Relaxed structures: ZrCu2Ga

In ZrCu2Ga, one Ga atom in 8 was replaced by Al, Si or Hg. All runs used one cell of 32 atoms, in which the atoms and the lattice relaxed.

ZrCu2Ga (Fm-3m), relaxed in PBEsol (our DFT code):
{"group": "Fm-3m", "cell": {"a": 6.146}, "sites": [["Cu", "8c", 0.25, 0.25, 0.25], ["Ga", "4b", 0, 0, 0.5], ["Zr", "4a", 0, 0, 0]]}

ZrCu2Ga (Fm-3m), relaxed in BEEF-vdW (VASP):
{"group": "Fm-3m", "cell": {"a": 6.265}, "sites": [["Cu", "8c", 0.25, 0.25, 0.25], ["Ga", "4b", 0, 0, 0.5], ["Zr", "4a", 0, 0, 0]]}

ZrCu2Ga (Fm-3m), relaxed in r2SCAN+D3(BJ)-ATM (our DFT code):
{"group": "Fm-3m", "cell": {"a": 6.158}, "sites": [["Cu", "8c", 0.25, 0.25, 0.25], ["Ga", "4b", 0, 0, 0.5], ["Zr", "4a", 0, 0, 0]]}

ZrCu2Ga (Fm-3m), relaxed in HSE06 (our DFT code):
{"group": "Fm-3m", "cell": {"a": 6.208}, "sites": [["Cu", "8c", 0.25, 0.25, 0.25], ["Ga", "4b", 0, 0, 0.5], ["Zr", "4a", 0, 0, 0]]}

Al substituting for Ga in ZrCu2Ga (Fm-3m), 1 in 8, relaxed in r2SCAN (our DFT code):
{"group": "Fm-3m", "cell": {"a": 12.367}, "sites": [["Al", "4b", 0, 0, 0.5], ["Cu", "32f", 0.1237, 0.1237, 0.3763], ["Cu", "32f", 0.1258, 0.1258, 0.1258], ["Ga", "4a", 0, 0, 0], ["Ga", "24d", 0, 0.25, 0.25], ["Zr", "8c", 0.25, 0.25, 0.25], ["Zr", "24e", 0, 0, 0.2485]]}

Al substituting for Ga in ZrCu2Ga (Fm-3m), 1 in 8, relaxed in PBEsol (our DFT code):
{"group": "Fm-3m", "cell": {"a": 12.3}, "sites": [["Al", "4b", 0, 0, 0.5], ["Cu", "32f", 0.1238, 0.1238, 0.3762], ["Cu", "32f", 0.1258, 0.1258, 0.1258], ["Ga", "4a", 0, 0, 0], ["Ga", "24d", 0, 0.25, 0.25], ["Zr", "8c", 0.25, 0.25, 0.25], ["Zr", "24e", 0, 0, 0.2485]]}

Al substituting for Ga in ZrCu2Ga (Fm-3m), 1 in 8, relaxed in BEEF-vdW (VASP):
{"group": "Fm-3m", "cell": {"a": 12.531}, "sites": [["Al", "4b", 0, 0, 0.5], ["Cu", "32f", 0.1236, 0.1236, 0.3764], ["Cu", "32f", 0.1257, 0.1257, 0.1257], ["Ga", "4a", 0, 0, 0], ["Ga", "24d", 0, 0.25, 0.25], ["Zr", "8c", 0.25, 0.25, 0.25], ["Zr", "24e", 0, 0, 0.2487]]}

Al substituting for Ga in ZrCu2Ga (Fm-3m), 1 in 8, relaxed in r2SCAN+D3(BJ)-ATM (our DFT code):
{"group": "Fm-3m", "cell": {"a": 12.322}, "sites": [["Al", "4b", 0, 0, 0.5], ["Cu", "32f", 0.1237, 0.1237, 0.3763], ["Cu", "32f", 0.1258, 0.1258, 0.1258], ["Ga", "4a", 0, 0, 0], ["Ga", "24d", 0, 0.25, 0.25], ["Zr", "8c", 0.25, 0.25, 0.25], ["Zr", "24e", 0, 0, 0.2485]]}

Al substituting for Ga in ZrCu2Ga (Fm-3m), 1 in 8, relaxed in HSE06 (our DFT code):
{"group": "Fm-3m", "cell": {"a": 12.421}, "sites": [["Al", "4b", 0, 0, 0.5], ["Cu", "32f", 0.124, 0.124, 0.376], ["Cu", "32f", 0.1256, 0.1256, 0.1256], ["Ga", "4a", 0, 0, 0], ["Ga", "24d", 0, 0.25, 0.25], ["Zr", "8c", 0.25, 0.25, 0.25], ["Zr", "24e", 0, 0, 0.2491]]}

Si substituting for Ga in ZrCu2Ga (Fm-3m), 1 in 8, relaxed in r2SCAN (our DFT code):
{"group": "Fm-3m", "cell": {"a": 12.344}, "sites": [["Cu", "32f", 0.1236, 0.1236, 0.3764], ["Cu", "32f", 0.1247, 0.1247, 0.1247], ["Ga", "4a", 0, 0, 0], ["Ga", "24d", 0, 0.25, 0.25], ["Si", "4b", 0, 0, 0.5], ["Zr", "8c", 0.25, 0.25, 0.25], ["Zr", "24e", 0, 0, 0.2501]]}

Si substituting for Ga in ZrCu2Ga (Fm-3m), 1 in 8, relaxed in PBEsol (our DFT code):
{"group": "Fm-3m", "cell": {"a": 12.277}, "sites": [["Cu", "32f", 0.1236, 0.1236, 0.3764], ["Cu", "32f", 0.1247, 0.1247, 0.1247], ["Ga", "4a", 0, 0, 0], ["Ga", "24d", 0, 0.25, 0.25], ["Si", "4b", 0, 0, 0.5], ["Zr", "8c", 0.25, 0.25, 0.25], ["Zr", "24e", 0, 0, 0.2501]]}

Si substituting for Ga in ZrCu2Ga (Fm-3m), 1 in 8, relaxed in BEEF-vdW (VASP):
{"group": "Fm-3m", "cell": {"a": 12.508}, "sites": [["Cu", "32f", 0.124, 0.124, 0.376], ["Cu", "32f", 0.1245, 0.1245, 0.1245], ["Ga", "4a", 0, 0, 0], ["Ga", "24d", 0, 0.25, 0.25], ["Si", "4b", 0, 0, 0.5], ["Zr", "8c", 0.25, 0.25, 0.25], ["Zr", "24e", 0, 0, 0.2508]]}

Si substituting for Ga in ZrCu2Ga (Fm-3m), 1 in 8, relaxed in r2SCAN+D3(BJ)-ATM (our DFT code):
{"group": "Fm-3m", "cell": {"a": 12.299}, "sites": [["Cu", "32f", 0.1236, 0.1236, 0.3764], ["Cu", "32f", 0.1247, 0.1247, 0.1247], ["Ga", "4a", 0, 0, 0], ["Ga", "24d", 0, 0.25, 0.25], ["Si", "4b", 0, 0, 0.5], ["Zr", "8c", 0.25, 0.25, 0.25], ["Zr", "24e", 0, 0, 0.2501]]}

Si substituting for Ga in ZrCu2Ga (Fm-3m), 1 in 8, relaxed in HSE06 (our DFT code):
{"group": "Fm-3m", "cell": {"a": 12.395}, "sites": [["Cu", "32f", 0.1244, 0.1244, 0.1244], ["Cu", "32f", 0.1244, 0.1244, 0.3756], ["Ga", "4a", 0, 0, 0], ["Ga", "24d", 0, 0.25, 0.25], ["Si", "4b", 0, 0, 0.5], ["Zr", "8c", 0.25, 0.25, 0.25], ["Zr", "24e", 0, 0, 0.2512]]}

Hg substituting for Ga in ZrCu2Ga (Fm-3m), 1 in 8, relaxed in r2SCAN (our DFT code):
{"group": "Fm-3m", "cell": {"a": 12.403}, "sites": [["Cu", "32f", 0.1261, 0.1261, 0.1261], ["Cu", "32f", 0.1274, 0.1274, 0.3726], ["Ga", "4a", 0, 0, 0], ["Ga", "24d", 0, 0.25, 0.25], ["Hg", "4b", 0, 0, 0.5], ["Zr", "8c", 0.25, 0.25, 0.25], ["Zr", "24e", 0, 0, 0.2472]]}

Hg substituting for Ga in ZrCu2Ga (Fm-3m), 1 in 8, relaxed in PBEsol (our DFT code):
{"group": "Fm-3m", "cell": {"a": 12.332}, "sites": [["Cu", "32f", 0.126, 0.126, 0.126], ["Cu", "32f", 0.1274, 0.1274, 0.3726], ["Ga", "4a", 0, 0, 0], ["Ga", "24d", 0, 0.25, 0.25], ["Hg", "4b", 0, 0, 0.5], ["Zr", "8c", 0.25, 0.25, 0.25], ["Zr", "24e", 0, 0, 0.2475]]}

Hg substituting for Ga in ZrCu2Ga (Fm-3m), 1 in 8, relaxed in BEEF-vdW (VASP):
{"group": "Fm-3m", "cell": {"a": 12.576}, "sites": [["Cu", "32f", 0.1259, 0.1259, 0.1259], ["Cu", "32f", 0.1275, 0.1275, 0.3725], ["Ga", "4a", 0, 0, 0], ["Ga", "24d", 0, 0.25, 0.25], ["Hg", "4b", 0, 0, 0.5], ["Zr", "8c", 0.25, 0.25, 0.25], ["Zr", "24e", 0, 0, 0.2472]]}

Hg substituting for Ga in ZrCu2Ga (Fm-3m), 1 in 8, relaxed in r2SCAN+D3(BJ)-ATM (our DFT code):
{"group": "Fm-3m", "cell": {"a": 12.357}, "sites": [["Cu", "32f", 0.1261, 0.1261, 0.1261], ["Cu", "32f", 0.1274, 0.1274, 0.3726], ["Ga", "4a", 0, 0, 0], ["Ga", "24d", 0, 0.25, 0.25], ["Hg", "4b", 0, 0, 0.5], ["Zr", "8c", 0.25, 0.25, 0.25], ["Zr", "24e", 0, 0, 0.2471]]}

Hg substituting for Ga in ZrCu2Ga (Fm-3m), 1 in 8, relaxed in HSE06 (our DFT code):
{"group": "Fm-3m", "cell": {"a": 12.456}, "sites": [["Cu", "32f", 0.1263, 0.1263, 0.1263], ["Cu", "32f", 0.127, 0.127, 0.373], ["Ga", "4a", 0, 0, 0], ["Ga", "24d", 0, 0.25, 0.25], ["Hg", "4b", 0, 0, 0.5], ["Zr", "8c", 0.25, 0.25, 0.25], ["Zr", "24e", 0, 0, 0.2465]]}
